Monoclinic HfZr2TiSO7 from first principles

This crystal was modelled from HfZr2TiO8 (C222; itself made from TiO2 by substitution) by replacing 12.5% of the O by S in an ordered pattern.

Method
The geometry is from PBEsol (VASP, 520 eV cutoff) under symmetry constraints. Single-point runs followed with r2SCAN (VASP). Values from the machine-learned potential MACE-MPA-0+D3(BJ) follow a separate relaxation.

Computing times, on virtual CPUs of a shared server
Method | k-points | One run
PBEsol (VASP) | 5×5×4 | 3 min on 2 CPUs
r2SCAN (VASP) | 5×5×4 | 2.6 min on 4 CPUs
MACE-MPA-0+D3(BJ) | n/a | under 1 s on 1 CPU
One run is the wall time to compute the 12-atom cell from scratch, at fixed geometry with those k-points, plus any analysis of its bands, orbitals and charges, which differs between methods.

A machine-learned potential finds that this structure, once disturbed, distorts and gains at least 63 meV per atom. The formation energy's elemental references include the S8 molecule.

Properties
Property | PBEsol | MACE-MPA-0+D3(BJ) | r2SCAN
Band gap (eV) | 1.87 | n/a | 2.22
Formation energy (eV/atom) | −3.047 | −3.126 | n/a
Volume per atom (Å³) | 14.59 | 14.88 | n/a

In PBEsol the gap is nearly direct; the valence edge is mainly S p and O p; the conduction edge is mainly Ti d.

Stability
At 0 K, MACE-MPA-0+D3(BJ) finds it unstable, with imaginary vibration at the zone centre (down to 215i cm⁻¹).

Structure
{"space_group": "C2 (No. 5)", "abc_angstrom": [5.832, 10.344, 5.84], "angles": [90, 96.38, 90], "sites": [["S", "2b", 0, 0.7211, 0.5], ["O", "4c", 0.2267, 0.4587, 0.7539], ["O", "2b", 0, 0.3031, 0.5], ["O", "4c", 0.234, 0.0415, 0.7508], ["O", "2a", 0, 0.198, 0], ["O", "2a", 0, 0.7979, 0], ["Ti", "2b", 0, 0.4974, 0.5], ["Zr", "4c", 0.222, 0.2427, 0.772], ["Hf", "2a", 0, 0.9968, 0]]}